Relaxed structures: BSbO4

The amount of Mo in BSbO4 was varied, by putting it in place of one Sb atom in cells of 48 and 24 atoms. In each cell the atoms and the lattice relaxed.

Mo substituting for Sb in BSbO4 (I41/amd), 12.5% Mo, spin-polarized, relaxed in r2SCAN:
{"group": "I-42m", "cell": {"a": 8.827, "c": 11.048}, "sites": [["B", "4c", 0, 0.5, 0], ["B", "4e", 0, 0, 0.2492], ["B", "8i", 0.2494, 0.2494, 0.6249], ["Mo", "2a", 0, 0, 0], ["O", "8i", 0.0867, 0.0867, 0.8419], ["O", "8i", 0.0883, 0.0883, 0.3373], ["O", "8i", 0.1607, 0.1607, 0.5359], ["O", "8i", 0.1627, 0.1627, 0.0365], ["O", "16j", 0.0881, 0.4118, 0.9112], ["O", "16j", 0.1603, 0.3364, 0.7143], ["Sb", "2b", 0, 0, 0.5], ["Sb", "4d", 0, 0.5, 0.25], ["Sb", "8i", 0.2498, 0.2498, 0.876]]}

Mo substituting for Sb in BSbO4 (I41/amd), 12.5% Mo, spin-polarized, relaxed in PBEsol:
{"group": "I-42m", "cell": {"a": 8.869, "c": 11.061}, "sites": [["B", "4c", 0, 0.5, 0], ["B", "4e", 0, 0, 0.2493], ["B", "8i", 0.2498, 0.2498, 0.1247], ["Mo", "2a", 0, 0, 0], ["O", "8i", 0.0859, 0.0859, 0.8424], ["O", "8i", 0.0878, 0.0878, 0.3376], ["O", "8i", 0.1617, 0.1617, 0.0364], ["O", "8i", 0.1618, 0.1618, 0.5357], ["O", "16j", 0.0876, 0.412, 0.9112], ["O", "16j", 0.161, 0.3364, 0.7142], ["Sb", "2b", 0, 0, 0.5], ["Sb", "4d", 0, 0.5, 0.25], ["Sb", "8i", 0.2495, 0.2495, 0.8759]]}

Mo substituting for Sb in BSbO4 (I41/amd), 25% Mo, spin-polarized, relaxed in r2SCAN:
{"group": "P-4m2", "cell": {"a": 6.249, "c": 5.501}, "sites": [["B", "1b", 0.5, 0.5, 0], ["B", "1d", 0, 0, 0.5], ["B", "2g", 0, 0.5, 0.2494], ["Mo", "1a", 0, 0, 0], ["O", "4j", 0, 0.1733, 0.6809], ["O", "4j", 0, 0.3232, 0.0729], ["O", "4k", 0.1757, 0.5, 0.4296], ["O", "4k", 0.3239, 0.5, 0.8226], ["Sb", "1c", 0.5, 0.5, 0.5], ["Sb", "2g", 0, 0.5, 0.7543]]}

Mo substituting for Sb in BSbO4 (I41/amd), 25% Mo, spin-polarized, relaxed in PBEsol:
{"group": "P-4m2", "cell": {"a": 6.271, "c": 5.51}, "sites": [["B", "1b", 0.5, 0.5, 0], ["B", "1d", 0, 0, 0.5], ["B", "2g", 0, 0.5, 0.2487], ["Mo", "1a", 0, 0, 0], ["O", "4j", 0, 0.1719, 0.6822], ["O", "4j", 0, 0.3224, 0.0726], ["O", "4k", 0.1751, 0.5, 0.4291], ["O", "4k", 0.3243, 0.5, 0.8226], ["Sb", "1c", 0.5, 0.5, 0.5], ["Sb", "2g", 0, 0.5, 0.7538]]}
